Computed properties of ZrSn2Te6 (P-31m)

ZrSn2Te6 was modelled from ZrTi2Te6 (P-31m) by replacing Ti by Sn.

The geometry is from rVV10 (our DFT code, 420 eV cutoff) under symmetry constraints. Single-point runs followed with the hybrid HSE06 (our DFT code) and the hybrid HISS (our DFT code). Values from r2SCAN+rVV10 (our DFT code) follow a separate relaxation.

Computing times, on virtual CPUs of a shared AMD EPYC server
Method | k-points | One run
rVV10 (our DFT code) | 6×6×5 | 44 s on 1 CPU
r2SCAN+rVV10 (our DFT code) | 6×6×5 | 36 s on 1 CPU
HSE06 (our DFT code) | 6×6×5 | 98 s on 8 CPUs
HISS (our DFT code) | 6×6×5 | 55 s on 8 CPUs
One run is the wall time to compute the 9-atom cell from scratch, at fixed geometry with those k-points, plus any analysis of its bands, orbitals and charges, which differs between methods.

HSE06 tends to make a metal's bands too wide and its moments too large, so a GGA is often nearer to measurement. HISS tends to make a metal's bands too wide and its moments too large, so a GGA is often nearer to measurement. HISS is a doubly range-separated hybrid on PBE, with exact exchange only at middle range. The density of states is a broadened average over interpolated bands, and can be 20% or more from the value at the Fermi level itself. The geometry comes from the rVV10 functional, which tends to make lattice constants too large, by up to about 3%.

The crystal is trigonal (P-31m). Its primitive cell in POSCAR format:
ZrSn2Te6
1.0
7.5326 0 0
-3.7663 6.5235 0
0 0 6.0648
Sn Zr Te
2 1 6
Direct
0.3333 0.6667 0
0.6667 0.3333 0
0 0 0
0.3169 0 0.2835
0.6831 0 0.7165
0 0.3169 0.2835
0 0.6831 0.7165
0.6831 0.6831 0.2835
0.3169 0.3169 0.7165

At 0 K, rVV10 finds almost no stiffness against one strain, though rVV10 in the program VASP finds no imaginary vibration at the zone centre.

Formation energy (eV/atom): rVV10 gives −0.292, r2SCAN+rVV10 gives −0.384
Volume per atom (Å³): rVV10 gives 33.11, r2SCAN+rVV10 gives 32.26
Bulk modulus (GPa): r2SCAN+rVV10 gives 30
Density of states at E_F (states/eV per atom): rVV10 gives 0.94, HSE06 gives 0.76, r2SCAN+rVV10 gives 0.73, HISS gives 0.72
Shear modulus (GPa): r2SCAN+rVV10 gives 8
Highest phonon at Γ (cm⁻¹): rVV10 gives 170, r2SCAN+rVV10 gives 193

It has no band gap in rVV10, and the states at the Fermi level are mainly Te p. It has none in HSE06 or HISS either.